Relaxed structures: ScSbSe2Te

In ScSbSe2Te, a fraction x of the Sb atoms was replaced by As. Every composition used one cell of 20 atoms with 4 of these sites, and the atoms and the lattice relaxed.

ScSbSe2Te (R3m), relaxed in r2SCAN+D3(BJ) (VASP):
{"group": "R3m", "cell": {"a": 4.012, "c": 29.193}, "sites": [["Sb", "3a", 0, 0, 0.6082], ["Sc", "3a", 0, 0, 0.3989], ["Se", "3a", 0, 0, 0.0105], ["Se", "3a", 0, 0, 0.2233], ["Te", "3a", 0, 0, 0.7882]]}

Sc4Sb3AsSe8Te4 (R3m), relaxed in PBE+D3(BJ) (VASP):
{"group": "R3m", "cell": {"a": 7.914, "c": 28.446}, "sites": [["As", "3a", 0, 0, 0.8971], ["Sb", "9b", 0.002, 0.501, 0.892], ["Sc", "3a", 0, 0, 0.1017], ["Sc", "9b", 0.1677, 0.3353, 0.4334], ["Se", "3a", 0, 0, 0.28], ["Se", "3a", 0, 0, 0.4885], ["Se", "9b", 0.0036, 0.5018, 0.4903], ["Se", "9b", 0.1751, 0.3502, 0.612], ["Te", "3a", 0, 0, 0.7063], ["Te", "9b", 0.0012, 0.5006, 0.7089]]}

Sc4Sb3AsSe8Te4 (R3m), relaxed in LDA (CP2K):
{"group": "R3m", "cell": {"a": 7.862, "c": 28.249}, "sites": [["As", "3a", 0, 0, 0.6043], ["Sb", "9b", 0.1675, 0.335, 0.9412], ["Sc", "3a", 0, 0, 0.398], ["Sc", "9b", 0.0018, 0.5009, 0.3998], ["Se", "3a", 0, 0, 0.0121], ["Se", "3a", 0, 0, 0.2198], ["Se", "9b", 0.0176, 0.5088, 0.2216], ["Se", "9b", 0.169, 0.338, 0.3435], ["Te", "3a", 0, 0, 0.7929], ["Te", "9b", 0.1674, 0.3348, 0.1237]]}

Sc2SbAsSe4Te2 (Pm), relaxed in r2SCAN+D3(BJ) (VASP):
{"group": "Pm", "cell": {"a": 6.859, "b": 3.952, "c": 9.88, "beta": 103.3}, "sites": [["As", "1a", 0.4012, 0, 0.1875], ["Sb", "1b", 0.8849, 0.5, 0.1678], ["Sc", "1a", 0.6008, 0, 0.8067], ["Sc", "1b", 0.1026, 0.5, 0.8031], ["Se", "1a", 0.7564, 0, 0.3271], ["Se", "1a", 0.9912, 0, 0.9711], ["Se", "1b", 0.292, 0.5, 0.3236], ["Se", "1b", 0.4903, 0.5, 0.9752], ["Te", "1a", 0.2106, 0, 0.6287], ["Te", "1b", 0.7118, 0.5, 0.6346]]}

Sc2SbAsSe4Te2 (Pm), relaxed in PBE+D3(BJ) (VASP):
{"group": "Pm", "cell": {"a": 6.805, "b": 3.926, "c": 9.686, "beta": 103.51}, "sites": [["As", "1a", 0.3994, 0, 0.187], ["Sb", "1b", 0.8895, 0.5, 0.1739], ["Sc", "1a", 0.5994, 0, 0.8053], ["Sc", "1b", 0.102, 0.5, 0.7998], ["Se", "1a", 0.7619, 0, 0.3367], ["Se", "1a", 0.9942, 0, 0.9698], ["Se", "1b", 0.2934, 0.5, 0.3318], ["Se", "1b", 0.4867, 0.5, 0.9754], ["Te", "1a", 0.2078, 0, 0.6185], ["Te", "1b", 0.7076, 0.5, 0.6272]]}

Sc2SbAsSe4Te2 (Pm), relaxed in LDA (CP2K):
{"group": "Pm", "cell": {"a": 6.756, "b": 3.899, "c": 9.624, "beta": 103.49}, "sites": [["As", "1a", 0.3974, 0, 0.1834], ["Sb", "1b", 0.8901, 0.5, 0.1749], ["Sc", "1a", 0.6, 0, 0.8062], ["Sc", "1b", 0.1021, 0.5, 0.8004], ["Se", "1a", 0.7609, 0, 0.3361], ["Se", "1a", 0.9948, 0, 0.9687], ["Se", "1b", 0.2936, 0.5, 0.3303], ["Se", "1b", 0.4855, 0.5, 0.9743], ["Te", "1a", 0.2091, 0, 0.6214], ["Te", "1b", 0.7082, 0.5, 0.6298]]}

Sc4SbAs3Se8Te4 (R3m), relaxed in PBE+D3(BJ) (VASP):
{"group": "R3m", "cell": {"a": 7.79, "c": 28.061}, "sites": [["As", "9b", 0.0034, 0.5017, 0.1056], ["Sb", "3a", 0, 0, 0.1093], ["Sc", "3a", 0, 0, 0.9003], ["Sc", "9b", 0.1678, 0.3355, 0.2315], ["Se", "3a", 0, 0, 0.5065], ["Se", "3a", 0, 0, 0.7241], ["Se", "9b", 0.0057, 0.5028, 0.5085], ["Se", "9b", 0.1748, 0.3495, 0.0558], ["Te", "3a", 0, 0, 0.2907], ["Te", "9b", 0.002, 0.501, 0.2938]]}

Sc4SbAs3Se8Te4 (R3m), relaxed in LDA (CP2K):
{"group": "R3m", "cell": {"a": 7.733, "c": 27.914}, "sites": [["As", "9b", 0.168, 0.3361, 0.7268], ["Sb", "3a", 0, 0, 0.3912], ["Sc", "3a", 0, 0, 0.6001], ["Sc", "9b", 0.002, 0.501, 0.6021], ["Se", "3a", 0, 0, 0.7752], ["Se", "3a", 0, 0, 0.9932], ["Se", "9b", 0.017, 0.5085, 0.7771], ["Se", "9b", 0.1698, 0.3397, 0.3246], ["Te", "3a", 0, 0, 0.2102], ["Te", "9b", 0.1678, 0.3355, 0.5407]]}

ScAsSe2Te (R3m), relaxed in r2SCAN+D3(BJ) (VASP):
{"group": "R3m", "cell": {"a": 3.884, "c": 28.445}, "sites": [["As", "3a", 0, 0, 0.3922], ["Sc", "3a", 0, 0, 0.6027], ["Se", "3a", 0, 0, 0.7732], ["Se", "3a", 0, 0, 0.9935], ["Te", "3a", 0, 0, 0.2094]]}

ScAsSe2Te (R3m), relaxed in LDA (CP2K):
{"group": "R3m", "cell": {"a": 3.831, "c": 27.756}, "sites": [["As", "3a", 0, 0, 0.3926], ["Sc", "3a", 0, 0, 0.6021], ["Se", "3a", 0, 0, 0.7755], ["Se", "3a", 0, 0, 0.9931], ["Te", "3a", 0, 0, 0.2076]]}
